Relaxed structures: Ti3Ta3Ru4Cu2

Biaxial strain was applied to Ti3Ta3Ru4Cu2 in the (0001) plane. Positive strain is tensile. Indices refer to the conventional cell of the ordered crystal (P-3m1). On the cubic axes of the simpler crystal in which Cu and Ru aren't told apart, (0001) is of the type {111}. The atoms and the rest of the lattice relaxed, so that the only stress is the imposed one.

Ti3Ta3Ru4Cu2 (P-3m1), -2.4% biaxial strain in the (0001) plane, relaxed in r2SCAN:
{"group": "P-3m1", "cell": {"a": 4.271, "c": 11.055}, "sites": [["Cu", "2d", "1/3", "2/3", 0.911], ["Ru", "2c", 0, 0, 0.2483], ["Ru", "2d", "1/3", "2/3", 0.4186], ["Ta", "1a", 0, 0, 0], ["Ta", "2d", "1/3", "2/3", 0.6691], ["Ti", "1b", 0, 0, 0.5], ["Ti", "2d", "1/3", "2/3", 0.1583]]}

Ti3Ta3Ru4Cu2 (P-3m1), -2.4% biaxial strain in the (0001) plane, relaxed in PBE:
{"group": "P-3m1", "cell": {"a": 4.298, "c": 11.125}, "sites": [["Cu", "2d", "1/3", "2/3", 0.9125], ["Ru", "2c", 0, 0, 0.2486], ["Ru", "2d", "1/3", "2/3", 0.419], ["Ta", "1a", 0, 0, 0], ["Ta", "2d", "1/3", "2/3", 0.6688], ["Ti", "1b", 0, 0, 0.5], ["Ti", "2d", "1/3", "2/3", 0.1597]]}

Ti3Ta3Ru4Cu2 (P-3m1), -1.2% biaxial strain in the (0001) plane, relaxed in r2SCAN:
{"group": "P-3m1", "cell": {"a": 4.324, "c": 10.922}, "sites": [["Cu", "2d", "1/3", "2/3", 0.9125], ["Ru", "2c", 0, 0, 0.2492], ["Ru", "2d", "1/3", "2/3", 0.4184], ["Ta", "1a", 0, 0, 0], ["Ta", "2d", "1/3", "2/3", 0.6687], ["Ti", "1b", 0, 0, 0.5], ["Ti", "2d", "1/3", "2/3", 0.1591]]}

Ti3Ta3Ru4Cu2 (P-3m1), -1.2% biaxial strain in the (0001) plane, relaxed in PBE:
{"group": "P-3m1", "cell": {"a": 4.35, "c": 10.988}, "sites": [["Cu", "2d", "1/3", "2/3", 0.9144], ["Ru", "2c", 0, 0, 0.2495], ["Ru", "2d", "1/3", "2/3", 0.4187], ["Ta", "1a", 0, 0, 0], ["Ta", "2d", "1/3", "2/3", 0.6685], ["Ti", "1b", 0, 0, 0.5], ["Ti", "2d", "1/3", "2/3", 0.1606]]}

Ti3Ta3Ru4Cu2 (P-3m1), +1.2% biaxial strain in the (0001) plane, relaxed in r2SCAN:
{"group": "P-3m1", "cell": {"a": 4.429, "c": 10.683}, "sites": [["Cu", "2d", "1/3", "2/3", 0.9158], ["Ru", "2c", 0, 0, 0.2509], ["Ru", "2d", "1/3", "2/3", 0.418], ["Ta", "1a", 0, 0, 0], ["Ta", "2d", "1/3", "2/3", 0.668], ["Ti", "1b", 0, 0, 0.5], ["Ti", "2d", "1/3", "2/3", 0.1613]]}

Ti3Ta3Ru4Cu2 (P-3m1), +1.2% biaxial strain in the (0001) plane, relaxed in PBE:
{"group": "P-3m1", "cell": {"a": 4.456, "c": 10.743}, "sites": [["Cu", "2d", "1/3", "2/3", 0.9179], ["Ru", "2c", 0, 0, 0.2513], ["Ru", "2d", "1/3", "2/3", 0.4183], ["Ta", "1a", 0, 0, 0], ["Ta", "2d", "1/3", "2/3", 0.6678], ["Ti", "1b", 0, 0, 0.5], ["Ti", "2d", "1/3", "2/3", 0.1629]]}

Ti3Ta3Ru4Cu2 (P-3m1), +2.4% biaxial strain in the (0001) plane, relaxed in r2SCAN:
{"group": "P-3m1", "cell": {"a": 4.481, "c": 10.576}, "sites": [["Cu", "2d", "1/3", "2/3", 0.9176], ["Ru", "2c", 0, 0, 0.2517], ["Ru", "2d", "1/3", "2/3", 0.418], ["Ta", "1a", 0, 0, 0], ["Ta", "2d", "1/3", "2/3", 0.6677], ["Ti", "1b", 0, 0, 0.5], ["Ti", "2d", "1/3", "2/3", 0.1626]]}

Ti3Ta3Ru4Cu2 (P-3m1), +2.4% biaxial strain in the (0001) plane, relaxed in PBE:
{"group": "P-3m1", "cell": {"a": 4.509, "c": 10.637}, "sites": [["Cu", "2d", "1/3", "2/3", 0.9195], ["Ru", "2c", 0, 0, 0.2521], ["Ru", "2d", "1/3", "2/3", 0.4182], ["Ta", "1a", 0, 0, 0], ["Ta", "2d", "1/3", "2/3", 0.6675], ["Ti", "1b", 0, 0, 0.5], ["Ti", "2d", "1/3", "2/3", 0.1642]]}

Ti3Ta3Ru4Cu2 (P-3m1), +2.4% biaxial strain in the (0001) plane, other dimensions held, relaxed in r2SCAN:
{"group": "P-3m1", "cell": {"a": 4.481, "c": 10.798}, "sites": [["Cu", "2d", "1/3", "2/3", 0.9168], ["Ru", "2c", 0, 0, 0.2514], ["Ru", "2d", "1/3", "2/3", 0.4184], ["Ta", "1a", 0, 0, 0], ["Ta", "2d", "1/3", "2/3", 0.6674], ["Ti", "1b", 0, 0, 0.5], ["Ti", "2d", "1/3", "2/3", 0.1625]]}

Ti3Ta3Ru4Cu2 (P-3m1), +2.4% biaxial strain in the (0001) plane, other dimensions held, relaxed in PBE:
{"group": "P-3m1", "cell": {"a": 4.509, "c": 10.86}, "sites": [["Cu", "2d", "1/3", "2/3", 0.919], ["Ru", "2c", 0, 0, 0.2519], ["Ru", "2d", "1/3", "2/3", 0.4187], ["Ta", "1a", 0, 0, 0], ["Ta", "2d", "1/3", "2/3", 0.6671], ["Ti", "1b", 0, 0, 0.5], ["Ti", "2d", "1/3", "2/3", 0.1642]]}
